Crystal record: Ti2Ta2N3 (I4/mmm)

This crystal was modelled from Ti2Mo2N3 (I4/mmm; itself made from Nb4N3 by substitution) by replacing Mo by Ta.

How was it computed?
r2SCAN: meta-GGA DFT, gave the structure
HSE06: hybrid DFT, relaxed for itself

Computing times, on virtual CPUs of a shared AMD EPYC server
Method | k-points | One run
r2SCAN | 12×12×12 | 54 s on 1 CPU
r2SCAN+SOC | 12×12×12 | 86 s on 2 CPUs
HSEsol | 10×10×10 | 36 s on 8 CPUs
HSE06 | 10×10×10 | 36 s on 8 CPUs
PBEsol+DMFT (w2dynamics) | 12×12×12 | not given
One run is the wall time to compute the 7-atom cell from scratch, at fixed geometry with those k-points, plus any analysis of its bands, orbitals and charges, which differs between methods. DMFT's k-points and times are for primitive cells, which can have fewer atoms, and one run covers its bands and all the iterations of its loop.

The resistivity is only the part that phonons cause in a perfect, ordered crystal, by the Boltzmann equation with harmonic phonons and no thermal expansion. In tests, half of 74 compounds measured 1.1 to 2 times r2SCAN's value, or 1.2 to 2.1 times PBEsol's, in part from their defects. A quarter measured more, carbides often several times as much, and a few about a third less than was computed. Spin-orbit coupling is left out, and can matter with Ta: in tests with Ta, W, Re, Ir and Pt, leaving it out put the resistivity 4 to 36% low. The mean over directions is the inverse of the mean conductivity, and is near a polycrystal's value. HSE06 tends to make a metal's bands too wide and its moments too large, so a GGA is often nearer to measurement.

What does the calculation predict?
Property | r2SCAN | HSE06
Formation energy (eV/atom) | −1.459 | −1.400
Volume per atom (Å³) | 11.23 | 11.10
Resistivity from phonons at 300 K (mean over directions), in μΩ cm | 42.3 | n/a
Bulk modulus (GPa) | n/a | 302

It has no band gap in r2SCAN, and the states at the Fermi level are mainly Ti d and Ta d. It has none in HSEsol or HSE06 either. Dynamical mean-field theory (PBEsol+DMFT in w2dynamics; U = 4.6 eV and J = 0.57 eV on Ti d; a static U of 6 eV on N p) describes the paramagnet at 600 K. Such results depend on U and J, and some true Mott insulators stay metals. The paramagnet is a Fermi liquid. It has a mass enhancement of 1.1 and no large unscreened d moment.

What is known of its stability?
At 0 K, r2SCAN finds no imaginary vibration in a supercell of 448 atoms.

Where are the atoms?
data_Ti2Ta2N3
_symmetry_space_group_name_H-M 'I4/mmm'
_symmetry_Int_Tables_number 139
_cell_length_a 4.3
_cell_length_b 4.3
_cell_length_c 8.503
_cell_angle_alpha 90
_cell_angle_beta 90
_cell_angle_gamma 90
loop_
_atom_site_label
_atom_site_fract_x
_atom_site_fract_y
_atom_site_fract_z
N1 0 0.5 0.25
N2 0 0 0
Ti1 0 0 0.2489
Ta1 0 0.5 0